Relaxed structures: GeSiC

In GeSiC, every Ge atom was replaced by Sn or Pb. Each began in the structure of GeSiC, and the atoms and the lattice relaxed within its symmetry.

GeSiC (Imm2), relaxed in vdW-DF-cx (VASP):
{"group": "Imm2", "cell": {"a": 3.402, "b": 3.452, "c": 14.8}, "sites": [["C", "2b", 0, 0.5, 0.3228], ["C", "2b", 0, 0.5, 0.6721], ["Ge", "2a", 0, 0, 0.3985], ["Ge", "2a", 0, 0, 0.7481], ["Si", "2a", 0, 0, 0.1039], ["Si", "2b", 0, 0.5, 0.0046]]}

GeSiC (Imm2), relaxed in rMS-RPBEl (VASP):
{"group": "Imm2", "cell": {"a": 3.402, "b": 3.448, "c": 14.731}, "sites": [["C", "2a", 0, 0, 0.3228], ["C", "2a", 0, 0, 0.6731], ["Ge", "2b", 0, 0.5, 0.3984], ["Ge", "2b", 0, 0.5, 0.7485], ["Si", "2a", 0, 0, 0.0035], ["Si", "2b", 0, 0.5, 0.1037]]}

GeSiC (Imm2), relaxed in r2SCAN+D3(BJ) (VASP):
{"group": "Imm2", "cell": {"a": 3.386, "b": 3.422, "c": 14.674}, "sites": [["C", "2b", 0, 0.5, 0.3228], ["C", "2b", 0, 0.5, 0.6725], ["Ge", "2a", 0, 0, 0.3987], ["Ge", "2a", 0, 0, 0.7484], ["Si", "2a", 0, 0, 0.1037], ["Si", "2b", 0, 0.5, 0.0038]]}

SnSiC (Imm2), relaxed in vdW-DF-cx (VASP):
{"group": "Imm2", "cell": {"a": 3.496, "b": 3.713, "c": 15.918}, "sites": [["C", "2a", 0, 0, 0.3247], ["C", "2a", 0, 0, 0.6636], ["Si", "2a", 0, 0, 0.0164], ["Si", "2b", 0, 0.5, 0.1024], ["Sn", "2b", 0, 0.5, 0.4005], ["Sn", "2b", 0, 0.5, 0.7425]]}

SnSiC (Imm2), relaxed in rMS-RPBEl (VASP):
{"group": "Imm2", "cell": {"a": 3.504, "b": 3.734, "c": 15.933}, "sites": [["C", "2b", 0, 0.5, 0.3249], ["C", "2b", 0, 0.5, 0.6634], ["Si", "2a", 0, 0, 0.102], ["Si", "2b", 0, 0.5, 0.0164], ["Sn", "2a", 0, 0, 0.4007], ["Sn", "2a", 0, 0, 0.7425]]}

SnSiC (Imm2), relaxed in r2SCAN+D3(BJ) (VASP):
{"group": "Imm2", "cell": {"a": 3.492, "b": 3.69, "c": 15.822}, "sites": [["C", "2a", 0, 0, 0.3246], ["C", "2a", 0, 0, 0.6636], ["Si", "2a", 0, 0, 0.0161], ["Si", "2b", 0, 0.5, 0.1021], ["Sn", "2b", 0, 0.5, 0.4009], ["Sn", "2b", 0, 0.5, 0.7427]]}

PbSiC (Imm2), relaxed in PBEsol (our DFT code) (doubtful: the k-mesh, or the interpolation on it, may be too coarse):
{"group": "Imm2", "cell": {"a": 3.4, "b": 3.881, "c": 16.902}, "sites": [["C", "2a", 0, 0, 0.3258], ["C", "2a", 0, 0, 0.6587], ["Pb", "2b", 0, 0.5, 0.399], ["Pb", "2b", 0, 0.5, 0.7385], ["Si", "2a", 0, 0, 0.025], ["Si", "2b", 0, 0.5, 0.103]]}

PbSiC (Imm2), relaxed in vdW-DF-cx (VASP) (doubtful: the k-mesh, or the interpolation on it, may be too coarse):
{"group": "Imm2", "cell": {"a": 3.415, "b": 3.917, "c": 17.091}, "sites": [["C", "2b", 0, 0.5, 0.3263], ["C", "2b", 0, 0.5, 0.6576], ["Pb", "2a", 0, 0, 0.3994], ["Pb", "2a", 0, 0, 0.7381], ["Si", "2a", 0, 0, 0.1027], ["Si", "2b", 0, 0.5, 0.0259]]}

PbSiC (Imm2), relaxed in rMS-RPBEl (VASP) (doubtful: the k-mesh, or the interpolation on it, may be too coarse):
{"group": "Imm2", "cell": {"a": 3.422, "b": 3.934, "c": 17.01}, "sites": [["C", "2a", 0, 0, 0.3263], ["C", "2a", 0, 0, 0.658], ["Pb", "2b", 0, 0.5, 0.3994], ["Pb", "2b", 0, 0.5, 0.7385], ["Si", "2a", 0, 0, 0.0254], ["Si", "2b", 0, 0.5, 0.1024]]}

PbSiC (Imm2), relaxed in r2SCAN+D3(BJ) (VASP) (doubtful: the k-mesh, or the interpolation on it, may be too coarse):
{"group": "Imm2", "cell": {"a": 3.411, "b": 3.901, "c": 16.998}, "sites": [["C", "2a", 0, 0, 0.3264], ["C", "2a", 0, 0, 0.6573], ["Pb", "2b", 0, 0.5, 0.3999], ["Pb", "2b", 0, 0.5, 0.7383], ["Si", "2a", 0, 0, 0.0258], ["Si", "2b", 0, 0.5, 0.1023]]}

PbSiC (Imm2), relaxed in HSE06 (our DFT code) (doubtful: the k-mesh, or the interpolation on it, may be too coarse):
{"group": "Imm2", "cell": {"a": 3.528, "b": 3.83, "c": 16.408}, "sites": [["C", "2a", 0, 0, 0.3261], ["C", "2a", 0, 0, 0.6586], ["Pb", "2b", 0, 0.5, 0.4029], ["Pb", "2b", 0, 0.5, 0.7405], ["Si", "2a", 0, 0, 0.0206], ["Si", "2b", 0, 0.5, 0.1013]]}

SnSiC (Imm2), held on the lattice of GeSiC, relaxed in r2SCAN (our DFT code):
{"group": "Imm2", "cell": {"a": 3.392, "b": 3.425, "c": 14.694}, "sites": [["C", "2b", 0, 0.5, 0.3231], ["C", "2b", 0, 0.5, 0.662], ["Si", "2a", 0, 0, 0.1044], ["Si", "2b", 0, 0.5, 0.0149], ["Sn", "2a", 0, 0, 0.4026], ["Sn", "2a", 0, 0, 0.7429]]}

SnSiC (Imm2), held on the lattice of GeSiC, relaxed in PBEsol (our DFT code):
{"group": "Imm2", "cell": {"a": 3.368, "b": 3.42, "c": 14.725}, "sites": [["C", "2a", 0, 0, 0.3233], ["C", "2a", 0, 0, 0.662], ["Si", "2a", 0, 0, 0.0153], ["Si", "2b", 0, 0.5, 0.105], ["Sn", "2b", 0, 0.5, 0.4018], ["Sn", "2b", 0, 0.5, 0.7426]]}

SnSiC (Imm2), held on the lattice of GeSiC, relaxed in vdW-DF-cx (VASP):
{"group": "Imm2", "cell": {"a": 3.401, "b": 3.453, "c": 14.802}, "sites": [["C", "2a", 0, 0, 0.3233], ["C", "2a", 0, 0, 0.6615], ["Si", "2a", 0, 0, 0.0158], ["Si", "2b", 0, 0.5, 0.1047], ["Sn", "2b", 0, 0.5, 0.4022], ["Sn", "2b", 0, 0.5, 0.7425]]}

SnSiC (Imm2), held on the lattice of GeSiC, relaxed in rMS-RPBEl (VASP):
{"group": "Imm2", "cell": {"a": 3.402, "b": 3.448, "c": 14.73}, "sites": [["C", "2a", 0, 0, 0.3233], ["C", "2a", 0, 0, 0.6617], ["Si", "2a", 0, 0, 0.0154], ["Si", "2b", 0, 0.5, 0.1047], ["Sn", "2b", 0, 0.5, 0.4022], ["Sn", "2b", 0, 0.5, 0.7427]]}

SnSiC (Imm2), held on the lattice of GeSiC, relaxed in r2SCAN+D3(BJ) (VASP):
{"group": "Imm2", "cell": {"a": 3.386, "b": 3.421, "c": 14.672}, "sites": [["C", "2b", 0, 0.5, 0.3231], ["C", "2b", 0, 0.5, 0.6614], ["Si", "2a", 0, 0, 0.1045], ["Si", "2b", 0, 0.5, 0.0155], ["Sn", "2a", 0, 0, 0.4028], ["Sn", "2a", 0, 0, 0.7427]]}

SnSiC (Imm2), held on the lattice of GeSiC, relaxed in HSE06 (our DFT code):
{"group": "Imm2", "cell": {"a": 3.388, "b": 3.418, "c": 14.674}, "sites": [["C", "2b", 0, 0.5, 0.323], ["C", "2b", 0, 0.5, 0.6623], ["Si", "2a", 0, 0, 0.1046], ["Si", "2b", 0, 0.5, 0.0148], ["Sn", "2a", 0, 0, 0.4023], ["Sn", "2a", 0, 0, 0.7429]]}
